Relaxed structures: Cu2MnGaSe4

One point defect at a time was put into Cu2MnGaSe4: Ga-on-Mn antisite; Ga-on-Cu antisite; Ga vacancy. The perfect cell has 32 atoms. Its lattice was held, and the atoms relaxed.

Cu2MnGaSe4 (I-42m), spin-polarized, relaxed in r2SCAN:
{"group": "I-42m", "cell": {"a": 5.625, "c": 11.167}, "sites": [["Cu", "4d", 0, 0.5, 0.25], ["Ga", "2b", 0, 0, 0.5], ["Mn", "2a", 0, 0, 0], ["Se", "8i", 0.2444, 0.2444, 0.6297]]}

A neutral Ga-on-Mn antisite in Cu2MnGaSe4 (I-42m), 32-atom cell, spin-polarized, relaxed in r2SCAN:
{"group": "I-4m2", "cell": {"a": 7.955, "c": 22.334}, "sites": [["Cu", "16j", 0.2483, 0.2499, 0.8746], ["Ga", "2a", 0, 0, 0], ["Ga", "4e", 0, 0, 0.251], ["Ga", "4f", 0, 0.5, 0.5028], ["Mn", "2b", 0, 0, 0.5], ["Mn", "2c", 0, 0.5, 0.25], ["Mn", "2d", 0, 0.5, 0.75], ["Se", "8i", 0, 0.2436, 0.8142], ["Se", "8i", 0, 0.2454, 0.3155], ["Se", "8i", 0, 0.2517, 0.0638], ["Se", "8i", 0, 0.2543, 0.5655]]}

A neutral Ga-on-Mn antisite in Cu2MnGaSe4 (I-42m), 32-atom cell, spin-polarized, relaxed in PBEsol:
{"group": "I-4m2", "cell": {"a": 7.87, "c": 21.994}, "sites": [["Cu", "16j", 0.2489, 0.2505, 0.6256], ["Ga", "2a", 0, 0, 0], ["Ga", "4e", 0, 0, 0.25], ["Ga", "4f", 0, 0.5, 0.5024], ["Mn", "2b", 0, 0, 0.5], ["Mn", "2c", 0, 0.5, 0.25], ["Mn", "2d", 0, 0.5, 0.75], ["Se", "8i", 0, 0.2489, 0.5653], ["Se", "8i", 0, 0.2494, 0.3147], ["Se", "8i", 0, 0.2501, 0.8146], ["Se", "8i", 0, 0.2514, 0.0654]]}

A neutral Ga-on-Cu antisite in Cu2MnGaSe4 (I-42m), 32-atom cell, spin-polarized, relaxed in r2SCAN:
{"group": "I-4", "cell": {"a": 7.955, "c": 22.334}, "sites": [["Cu", "2a", 0, 0, 0], ["Cu", "2b", 0, 0, 0.5], ["Cu", "2c", 0, 0.5, 0.25], ["Cu", "4e", 0, 0, 0.2534], ["Cu", "4f", 0, 0.5, 0.0017], ["Ga", "2d", 0, 0.5, 0.75], ["Ga", "8g", 0.2425, 0.2462, 0.377], ["Mn", "8g", 0.2438, 0.7501, 0.3762], ["Se", "8g", 0.0044, 0.7487, 0.559], ["Se", "8g", 0.0069, 0.2461, 0.8106], ["Se", "8g", 0.007, 0.2518, 0.31], ["Se", "8g", 0.0078, 0.7523, 0.0606]]}

A neutral Ga-on-Cu antisite in Cu2MnGaSe4 (I-42m), 32-atom cell, spin-polarized, relaxed in PBEsol:
{"group": "I-4", "cell": {"a": 7.87, "c": 21.994}, "sites": [["Cu", "2a", 0, 0, 0], ["Cu", "2b", 0, 0, 0.5], ["Cu", "2c", 0, 0.5, 0.25], ["Cu", "4e", 0, 0, 0.2532], ["Cu", "4f", 0, 0.5, 0.0016], ["Ga", "2d", 0, 0.5, 0.75], ["Ga", "8g", 0.2417, 0.2471, 0.3774], ["Mn", "8g", 0.2445, 0.7509, 0.376], ["Se", "8g", 0, 0.7488, 0.5588], ["Se", "8g", 0.0019, 0.7519, 0.0602], ["Se", "8g", 0.0021, 0.2521, 0.3099], ["Se", "8g", 0.0036, 0.2434, 0.8113]]}

A neutral Ga vacancy in Cu2MnGaSe4 (I-42m), 32-atom cell, spin-polarized, relaxed in r2SCAN:
{"group": "I-4m2", "cell": {"a": 7.955, "c": 22.334}, "sites": [["Cu", "16j", 0.2446, 0.2522, 0.6231], ["Ga", "2a", 0, 0, 0], ["Ga", "2c", 0, 0.5, 0.25], ["Ga", "2d", 0, 0.5, 0.75], ["Mn", "4e", 0, 0, 0.2512], ["Mn", "4f", 0, 0.5, 0.5057], ["Se", "8i", 0, 0.2489, 0.0634], ["Se", "8i", 0, 0.2504, 0.564], ["Se", "8i", 0, 0.2539, 0.8148], ["Se", "8i", 0, 0.2558, 0.3158]]}

A neutral Ga vacancy in Cu2MnGaSe4 (I-42m), 32-atom cell, spin-polarized, relaxed in PBEsol:
{"group": "I-4m2", "cell": {"a": 7.87, "c": 21.994}, "sites": [["Cu", "16j", 0.2449, 0.252, 0.6229], ["Ga", "2a", 0, 0, 0], ["Ga", "2c", 0, 0.5, 0.25], ["Ga", "2d", 0, 0.5, 0.75], ["Mn", "4e", 0, 0, 0.2508], ["Mn", "4f", 0, 0.5, 0.5043], ["Se", "8i", 0, 0.2487, 0.8152], ["Se", "8i", 0, 0.2498, 0.3164], ["Se", "8i", 0, 0.2557, 0.063], ["Se", "8i", 0, 0.2597, 0.5615]]}
